Cubic BaNiSi from first principles

BaNiSi was derived from BaPdSi (P213) by replacing Pd by Ni.

Method
We optimised the atoms and lattice with plane-wave r2SCAN in VASP, keeping the symmetry. For comparison we relaxed it with PBEsol (VASP) and the machine-learned potential PET-OMat-S.

Computing times, on virtual CPUs of a shared Intel Xeon server
Method | k-points | One run
r2SCAN (VASP) | 5×5×5 | not given
r2SCAN (GPAW) | 5×5×5 | 6.8 min on 4 CPUs
PBEsol (VASP) | 5×5×5 | not given
OFR2 (VASP) | 5×5×5 | not given
PET-OMat-S | n/a | under 1 s on 1 CPU
One run is the wall time to compute the 12-atom cell from scratch, at fixed geometry with those k-points, plus any analysis of its bands, orbitals and charges, which differs between methods.

The properties listed below are for a state with no moment on Ni. The density of states is a broadened average over interpolated bands, and can be 20% or more from the value at the Fermi level itself.

Structure
The crystal is cubic (P213). Its primitive cell in extended XYZ format, in Å:
12
Lattice="6.4674 0 0 0 6.4674 0 0 0 6.4674" pbc="T T T"
Si 2.58 2.58 2.58
Si 0.654 3.887 5.814
Si 5.814 0.654 3.887
Si 3.887 5.814 0.654
Ni 5.488 5.488 5.488
Ni 4.213 0.979 2.254
Ni 2.254 4.213 0.979
Ni 0.979 2.254 4.213
Ba 0.676 0.676 0.676
Ba 2.558 5.792 3.909
Ba 3.909 2.558 5.792
Ba 5.792 3.909 2.558

Properties
Property | r2SCAN | PBEsol | PET-OMat-S
Formation energy (eV/atom) | −0.518 | −0.526 | −0.405
Volume per atom (Å³) | 22.54 | 21.79 | 23.05
Bulk modulus (GPa) | n/a | n/a | 59
Density of states within 0.4 eV of E_F (states/eV per atom) | 0.37 | 0.39 | n/a

It has no band gap in r2SCAN.

Stability
At 0 K, PET-OMat-S finds no imaginary vibration at the zone centre.